Relaxed structures: FeBN2

In FeBN2, every Fe atom was replaced by Al, Mn, Co or Ni. Each began in the structure of FeBN2, and the atoms and the lattice relaxed within its symmetry.

FeBN2 (P-6m2), unstable to distortion according to a learned potential, relaxed in rev-vdW-DF2 (VASP):
{"group": "P-6m2", "cell": {"a": 2.822, "c": 6.191}, "sites": [["B", "1a", 0, 0, 0], ["Fe", "1b", 0, 0, 0.5], ["N", "1d", "1/3", "2/3", 0.5], ["N", "1e", "2/3", "1/3", 0]]}

MnBN2 (P-6m2), unstable to distortion according to a learned potential, relaxed in rev-vdW-DF2 (VASP):
{"group": "P-6m2", "cell": {"a": 2.822, "c": 7.202}, "sites": [["B", "1a", 0, 0, 0], ["Mn", "1b", 0, 0, 0.5], ["N", "1d", "1/3", "2/3", 0.5], ["N", "1e", "2/3", "1/3", 0]]}

NiBN2 (P-6m2), unstable to distortion according to a learned potential, relaxed in rev-vdW-DF2 (VASP):
{"group": "P-6m2", "cell": {"a": 2.838, "c": 6.459}, "sites": [["B", "1a", 0, 0, 0], ["N", "1d", "1/3", "2/3", 0.5], ["N", "1e", "2/3", "1/3", 0], ["Ni", "1b", 0, 0, 0.5]]}

AlBN2 (P-6m2), held on the lattice of FeBN2, relaxed in rev-vdW-DF2 (VASP):
{"group": "P-6m2", "cell": {"a": 2.822, "c": 6.191}, "sites": [["Al", "1b", 0, 0, 0.5], ["B", "1a", 0, 0, 0], ["N", "1d", "1/3", "2/3", 0.5], ["N", "1e", "2/3", "1/3", 0]]}
